Magnetic moments of LiCr3Mn2O8 (R-3m)

The starting structure is that of LiV3Zn2O8 (C2/m), with V replaced by Cr, and Zn replaced by Mn.

VASP relaxed the atoms and the lattice in PBE+U, with PBE PAW potentials (Li_sv, O, Cr_pv, Mn_pv), a 520 eV cutoff, Gaussian smearing of 0.05 eV, U = 3.7 eV on Cr d, U = 3.9 eV on Mn d and 5×5×5 k-points along the computed cell's own vectors. r2SCAN was run once at that geometry, with no U, from the same starting spins. Its potential for Cr has the 3p shell in the core. The spins are collinear and spin–orbit coupling is left out, so no moment has an orbital part. An atom's moment is the part within a sphere round it, so the atoms' moments needn't add up to the cell's. In a test, such moments on V to Ni lay typically 0.2 to 0.4 μB from measured ordered moments. In a test, a search of spin orders like the one below ended with antiparallel spins for three in four known antiferromagnets, and with parallel ones for seven in eight ferromagnets.

Computing times, on virtual CPUs of a shared Intel Xeon server
Method | k-points | Work | Runs | Total CPU time
PBE+U (VASP) | 5×5×5 | 1 cell of 14 atoms, relaxed | 7 | 2.9 h
r2SCAN (VASP) | 5×5×5 | 1 cell of 14 atoms, fixed geometry | 1 | 16 min
A total includes any relaxation, mostly from another method's geometry, and further runs for band edges, spin states, other properties or references, whose cells and meshes can differ.

In a metal, r2SCAN tends to overstate moments. The PBE+U formation energy is against the pure elements, each relaxed by the same method but with no U on Cr or Mn. It includes the fitted corrections of Wang et al. (2021) that the Materials Project uses: −0.687 eV for each O, −1.999 eV for each Cr and −1.668 eV for each Mn. In a test on known compounds, such values lay typically 0.05 eV per atom from measured enthalpies, and over 0.18 in one case of ten. It doesn't show whether the crystal is stable against other compounds.

The crystal is trigonal (R-3m). Its 14-atom cell in POSCAR format:
LiCr3Mn2O8
1.0
5.217 -2.9915 0.0036
5.217 2.9915 0.0036
-3.5051 0 4.8868
Li O Cr Mn
1 8 3 2
Direct
0.5 0.5 0.5
0.2602 0.2602 0.7398
0.7398 0.7398 0.2602
0.2531 0.7118 0.7469
0.7469 0.2882 0.2531
0.7469 0.7469 0.7118
0.2882 0.7469 0.2531
0.7118 0.2531 0.7469
0.2531 0.2531 0.2882
0.5 0.5 0
0 0.5 0.5
0.5 0 0.5
0.8802 0.8802 0.1198
0.1198 0.1198 0.8802

Spin moments in μB, in the same order of atoms:
PBE+U: 0.00 −0.02 −0.02 −0.12 −0.12 −0.12 −0.12 −0.12 −0.12 2.82 2.82 2.82 4.38 4.38
r2SCAN: 0.00 0.02 0.02 −0.05 −0.05 −0.05 −0.05 −0.05 −0.05 2.73 2.73 2.73 4.21 4.21

Net spin moment of the 14-atom cell: PBE+U gives 17.00 μB, r2SCAN gives 17.00 μB
Formation energy: PBE+U gives −2.181 eV/atom
Volume: PBE+U gives 10.90 Å³ per atom

In PBE+U the state given has parallel spins, and no gap or one of under 0.1 eV. Its spins started with sizes of 4 μB on Cr and 5 μB on Mn. The crystal was first relaxed from a start with parallel spins, and two other patterns of signs were then tried at that geometry. The first state is the one given. The nearest other had antiparallel spins that cancel, and lay 98 meV per atom of Cr or Mn above it. An order that wasn't tried may lie lower. The relaxation kept the symmetry of the atoms and their starting spins. Any distortions of under 0.02 Å were then averaged out. The crystal started in the space group C2/m and ended in R-3m.